Relaxed structures: LiNbO3

In LiNbO3, one O atom in 24 was replaced by N, F or Cl. All runs used one cell of 40 atoms, in which the atoms and the lattice relaxed.

N substituting for O in LiNbO3 (R3c), 1 in 24, spin-polarized, relaxed in r2SCAN:
40
Lattice="-2.985 4.6573 5.1702 5.9146 4.6153 0.0057 -2.9786 4.6363 -5.1476" pbc="T T T"
Nb 2.922 9.261 -5.126
O 1.505 7.829 -4.497
O 0.135 5.519 -3.588
O -3.178 5.527 -3.49
Nb 1.458 4.642 -2.583
Li -1.48 6.225 -2.564
Nb 4.403 6.935 -2.57
Li 1.467 8.524 -2.56
Nb -1.449 9.219 -2.488
O 0.045 3.187 -1.943
O -2.938 7.831 -1.896
O -0.235 7.778 -1.69
O 3.101 7.82 -1.554
O 1.276 5.53 -0.966
O 4.587 5.503 -0.993
O 1.609 10.134 -0.976
O -1.69 10.177 -0.9
O -1.448 5.5 -0.624
Nb 2.943 2.318 -0.009
Li 0.017 3.873 -0.048
Li 2.92 6.211 0.016
Li -3.025 8.602 0.021
Nb 2.922 9.257 0.04
Li -0.031 10.904 0.031
Nb -0.06 6.943 0.058
O 1.494 7.807 0.686
O -1.68 3.217 0.941
O -4.686 7.86 0.949
O 1.627 3.198 0.975
O -1.38 7.897 0.964
N 0.111 5.52 1.591
O -3.193 5.529 1.668
O 3.003 5.516 1.948
O 0.025 10.161 1.936
Nb -1.498 2.337 2.592
Li -1.545 6.279 2.643
Li 1.448 8.568 2.607
O -0.234 7.837 3.495
O 3.104 7.837 3.597
O -1.455 5.529 4.529

N substituting for O in LiNbO3 (R3c), 1 in 24, spin-polarized, relaxed in PBEsol:
40
Lattice="-2.9826 4.6362 5.1647 5.9142 4.5994 0.0036 -2.973 4.6158 -5.1407" pbc="T T T"
Nb 2.93 9.215 -5.121
O 1.509 7.804 -4.5
O 0.144 5.502 -3.592
O -3.179 5.509 -3.487
Li -1.473 6.198 -2.564
Nb 4.407 6.9 -2.566
Li 1.469 8.48 -2.556
Nb -1.454 9.174 -2.493
Nb 1.443 11.527 -2.545
O 0.046 3.184 -1.947
O -2.932 7.803 -1.9
O -0.235 7.746 -1.686
O 3.11 7.794 -1.546
O 1.271 5.521 -0.972
O 4.592 5.487 -1
O 1.624 10.099 -0.981
O -1.698 10.142 -0.903
O -1.438 5.477 -0.608
Li 0.017 3.856 -0.046
Li 2.925 6.176 0.012
Li -3.018 8.558 0.023
Nb 2.927 9.207 0.045
Li -0.027 10.851 0.029
Nb -0.054 6.906 0.058
O 1.501 7.785 0.681
O -1.688 3.204 0.943
O 1.632 3.191 0.982
O -4.688 7.831 0.951
O -1.372 7.868 0.971
N 0.132 5.499 1.574
O -3.195 5.512 1.668
O 0.031 10.124 1.938
O 3.005 5.499 1.952
Li -1.532 6.249 2.631
Li 1.449 8.526 2.609
Nb -1.519 9.25 2.584
O -0.242 7.809 3.491
O 3.111 7.81 3.599
O -1.454 5.512 4.527
Nb -0.038 6.936 5.156

F substituting for O in LiNbO3 (R3c), 1 in 24, relaxed in r2SCAN:
40
Lattice="-2.9542 4.6063 5.1146 5.9309 4.622 -0.0012 -3.001 4.6689 -5.1981" pbc="T T T"
O 1.496 7.853 -4.532
O 0.127 5.551 -3.59
O -3.22 5.516 -3.543
Li -1.562 6.102 -2.636
Li 1.587 8.595 -2.637
Nb -1.389 9.119 -2.567
O 0.037 3.201 -1.957
O -2.96 7.902 -2.033
O -0.153 7.899 -1.701
O 3.127 7.844 -1.603
O 4.584 5.52 -1.003
O -1.744 10.162 -1.008
O 1.663 10.172 -1.049
O 1.229 5.505 -0.923
O -1.446 5.553 -0.672
Li 0.001 3.82 -0.079
Nb 0.001 6.919 -0.085
Li -3.011 8.559 -0.091
Li -0.011 10.893 -0.084
Nb -2.968 11.57 -0.104
Li 2.941 6.235 -0.028
Nb 2.945 9.24 -0.026
O 1.527 7.83 0.597
O -1.656 3.222 0.889
O -4.658 7.843 0.862
O -1.317 7.84 0.943
O 1.633 3.224 0.987
O -3.172 5.507 1.64
F 0.079 5.558 1.61
O 2.972 5.565 1.892
O 0.027 10.151 1.873
Nb 4.433 6.901 2.519
Li 1.483 8.507 2.532
Nb -1.498 9.229 2.484
Nb 1.473 11.557 2.473
Li -1.55 6.256 2.596
O -0.21 7.826 3.47
O 3.123 7.794 3.581
O -1.442 5.504 4.48
Nb 2.945 9.227 5.071

F substituting for O in LiNbO3 (R3c), 1 in 24, relaxed in PBEsol:
40
Lattice="-2.9507 4.5887 5.1214 5.9203 4.595 0.0053 -3.0063 4.6479 -5.2073" pbc="T T T"
O 1.488 7.822 -4.545
O 0.126 5.536 -3.599
O -3.233 5.507 -3.55
Li -1.572 6.019 -2.638
Li 1.587 8.525 -2.648
Nb -1.409 9.053 -2.573
O 0.038 3.195 -1.969
O -2.949 7.869 -2.035
O -0.154 7.869 -1.701
O 3.145 7.832 -1.585
O 1.654 10.134 -1.051
O 4.579 5.504 -1.001
O -1.743 10.138 -1.02
O 1.226 5.5 -0.929
O -1.454 5.555 -0.644
Li 0 3.77 -0.086
Nb -0.006 6.856 -0.101
Li -3.024 8.509 -0.092
Li -0.03 10.83 -0.075
Li 2.93 6.18 -0.031
Nb 2.911 9.169 -0.026
O 1.508 7.804 0.604
O -1.667 3.223 0.902
O -4.669 7.823 0.866
O -1.294 7.833 0.943
O 1.655 3.25 0.989
O -3.175 5.495 1.637
F 0.096 5.541 1.619
O 2.963 5.55 1.924
O 0.021 10.121 1.911
Nb 4.428 6.843 2.513
Li 1.472 8.466 2.536
Nb -1.523 9.154 2.48
Nb 1.456 11.473 2.464
Li -1.569 6.207 2.62
O -0.226 7.798 3.48
O 3.149 7.788 3.587
O -1.443 5.501 4.525
Nb 0.021 6.842 5.085
Nb 2.911 9.149 5.083

Cl substituting for O in LiNbO3 (R3c), 1 in 24, spin-polarized, relaxed in r2SCAN:
40
Lattice="-2.9773 4.6134 5.095 5.8944 4.5976 -0.0206 -3.1304 4.8557 -5.4019" pbc="T T T"
O 1.394 7.988 -4.774
O -3.345 5.674 -3.744
O 0.034 5.685 -3.701
Li 1.516 8.719 -2.866
Nb 1.281 4.746 -2.753
Li -1.713 6.254 -2.806
Nb -1.406 9.245 -2.702
O -3.013 7.941 -2.197
O -0.02 3.273 -2.088
O -0.159 8.007 -1.929
O 3.034 7.941 -1.74
O -1.854 10.272 -1.156
O 1.487 10.276 -1.209
O 4.601 5.561 -1.058
O 1.148 5.58 -1.045
O -1.576 5.667 -0.842
Nb -0.123 7.077 -0.27
Li -3.141 8.726 -0.297
Li -0.186 11.037 -0.269
Li -0.015 3.836 -0.159
Nb 2.758 9.368 -0.237
Li 2.841 6.314 -0.054
O 1.487 7.878 0.472
O -4.773 7.985 0.711
O -1.397 8.048 0.722
O -1.682 3.219 0.859
O 1.674 3.187 0.982
O -3.302 5.607 1.501
Cl -0.162 5.54 1.664
O -0.084 10.243 1.773
O 3.01 5.518 1.864
Nb 1.292 11.642 2.25
Nb -1.467 2.321 2.447
Li 1.42 8.557 2.375
Li -1.951 6.286 2.783
O 3.126 7.807 3.52
O -0.259 7.882 3.45
O -1.445 5.494 4.518
Nb -0.029 6.918 4.991
Nb 2.827 9.198 5.014

Cl substituting for O in LiNbO3 (R3c), 1 in 24, spin-polarized, relaxed in PBEsol (doubtful):
40
Lattice="-2.9628 4.5882 5.1027 5.9179 4.5871 -0.0034 -3.1179 4.7927 -5.3788" pbc="T T T"
O 1.412 7.928 -4.727
O -3.36 5.619 -3.708
O 0.069 5.64 -3.705
Li -1.689 6.132 -2.819
Li 1.578 8.621 -2.814
Nb -1.406 9.127 -2.706
O -2.989 7.913 -2.198
O -0.01 3.249 -2.069
O -0.116 7.96 -1.905
O 3.105 7.91 -1.672
O -1.828 10.231 -1.164
O 1.559 10.218 -1.171
O 4.631 5.538 -1.048
O 1.152 5.572 -1.039
O -1.562 5.687 -0.815
Nb -0.051 6.99 -0.273
Li -3.122 8.639 -0.273
Nb 2.831 9.299 -0.196
Li -0.139 10.932 -0.241
Li 0.033 3.78 -0.146
Li 2.874 6.256 -0.083
O 1.471 7.862 0.479
O -4.769 7.927 0.744
O -1.33 8.029 0.734
O -1.695 3.228 0.866
O 1.711 3.224 1.006
O -3.276 5.56 1.528
Cl -0.169 5.525 1.685
O 2.972 5.552 1.923
O -0.045 10.191 1.855
Nb -1.661 9.222 2.335
Nb 1.339 11.538 2.287
Nb -1.459 2.275 2.437
Li 1.429 8.523 2.419
Li -1.955 6.213 2.854
O -0.265 7.842 3.474
O 3.197 7.794 3.567
O -1.438 5.485 4.586
Nb 0.011 6.834 5.003
Nb 2.848 9.113 5.043
